Relaxed structures: La4PtSe3

A uniaxial stress strained La4PtSe3 along [010]. Positive strain is tensile. Indices refer to the conventional cell of the ordered crystal (Cmmm). The atoms and the rest of the lattice relaxed, so that the only stress is the imposed one.

La4PtSe3 (Cmmm), relaxed in PBEsol (VASP):
{"group": "Cmmm", "cell": {"a": 8.587, "b": 12.157, "c": 4.187}, "sites": [["La", "4g", 0.2376, 0.5, 0], ["La", "4j", 0, 0.2491, 0.5], ["Pt", "2c", 0, 0.5, 0.5], ["Se", "2d", 0, 0, 0.5], ["Se", "4e", 0.25, 0.25, 0]]}

La4PtSe3 (Cmmm), -1% uniaxial strain along [010], relaxed in r2SCAN (VASP):
{"group": "Cmmm", "cell": {"a": 8.738, "b": 12.286, "c": 4.244}, "sites": [["La", "4g", 0.2333, 0.5, 0], ["La", "4j", 0, 0.2501, 0.5], ["Pt", "2c", 0, 0.5, 0.5], ["Se", "2d", 0, 0, 0.5], ["Se", "4e", 0.25, 0.25, 0]]}

La4PtSe3 (Cmmm), -1% uniaxial strain along [010], relaxed in PBEsol (VASP):
{"group": "Cmmm", "cell": {"a": 8.61, "b": 12.035, "c": 4.194}, "sites": [["La", "4g", 0.2392, 0.5, 0], ["La", "4j", 0, 0.2501, 0.5], ["Pt", "2c", 0, 0.5, 0.5], ["Se", "2d", 0, 0, 0.5], ["Se", "4e", 0.25, 0.25, 0]]}

La4PtSe3 (Cmmm), -0.5% uniaxial strain along [010], relaxed in r2SCAN (VASP):
{"group": "Cmmm", "cell": {"a": 8.727, "b": 12.348, "c": 4.24}, "sites": [["La", "4g", 0.2326, 0.5, 0], ["La", "4j", 0, 0.2497, 0.5], ["Pt", "2c", 0, 0.5, 0.5], ["Se", "2d", 0, 0, 0.5], ["Se", "4e", 0.25, 0.25, 0]]}

La4PtSe3 (Cmmm), -0.5% uniaxial strain along [010], relaxed in PBEsol (VASP):
{"group": "Cmmm", "cell": {"a": 8.598, "b": 12.096, "c": 4.19}, "sites": [["La", "4g", 0.2384, 0.5, 0], ["La", "4j", 0, 0.2496, 0.5], ["Pt", "2c", 0, 0.5, 0.5], ["Se", "2d", 0, 0, 0.5], ["Se", "4e", 0.25, 0.25, 0]]}

La4PtSe3 (Cmmm), +0.5% uniaxial strain along [010], relaxed in r2SCAN (VASP):
{"group": "Cmmm", "cell": {"a": 8.711, "b": 12.472, "c": 4.231}, "sites": [["La", "4g", 0.2313, 0.5, 0], ["La", "4j", 0, 0.2492, 0.5], ["Pt", "2c", 0, 0.5, 0.5], ["Se", "2d", 0, 0, 0.5], ["Se", "4e", 0.25, 0.25, 0]]}

La4PtSe3 (Cmmm), +0.5% uniaxial strain along [010], relaxed in PBEsol (VASP):
{"group": "Cmmm", "cell": {"a": 8.577, "b": 12.218, "c": 4.184}, "sites": [["La", "4g", 0.237, 0.5, 0], ["La", "4j", 0, 0.2486, 0.5], ["Pt", "2c", 0, 0.5, 0.5], ["Se", "2d", 0, 0, 0.5], ["Se", "4e", 0.25, 0.25, 0]]}

La4PtSe3 (Cmmm), +1% uniaxial strain along [010], relaxed in r2SCAN (VASP):
{"group": "Cmmm", "cell": {"a": 8.704, "b": 12.534, "c": 4.227}, "sites": [["La", "4g", 0.2309, 0.5, 0], ["La", "4j", 0, 0.2491, 0.5], ["Pt", "2c", 0, 0.5, 0.5], ["Se", "2d", 0, 0, 0.5], ["Se", "4e", 0.25, 0.25, 0]]}

La4PtSe3 (Cmmm), +1% uniaxial strain along [010], relaxed in PBEsol (VASP):
{"group": "Cmmm", "cell": {"a": 8.567, "b": 12.279, "c": 4.181}, "sites": [["La", "4g", 0.2364, 0.5, 0], ["La", "4j", 0, 0.2483, 0.5], ["Pt", "2c", 0, 0.5, 0.5], ["Se", "2d", 0, 0, 0.5], ["Se", "4e", 0.25, 0.25, 0]]}

La4PtSe3 (Cmmm), +1% uniaxial strain along [010], other dimensions held, relaxed in r2SCAN (VASP):
{"group": "Cmmm", "cell": {"a": 8.718, "b": 12.534, "c": 4.236}, "sites": [["La", "4g", 0.2306, 0.5, 0], ["La", "4j", 0, 0.2491, 0.5], ["Pt", "2c", 0, 0.5, 0.5], ["Se", "2d", 0, 0, 0.5], ["Se", "4e", 0.25, 0.25, 0]]}

La4PtSe3 (Cmmm), +1% uniaxial strain along [010], other dimensions held, relaxed in PBEsol (VASP):
{"group": "Cmmm", "cell": {"a": 8.587, "b": 12.279, "c": 4.187}, "sites": [["La", "4g", 0.2363, 0.5, 0], ["La", "4j", 0, 0.2485, 0.5], ["Pt", "2c", 0, 0.5, 0.5], ["Se", "2d", 0, 0, 0.5], ["Se", "4e", 0.25, 0.25, 0]]}
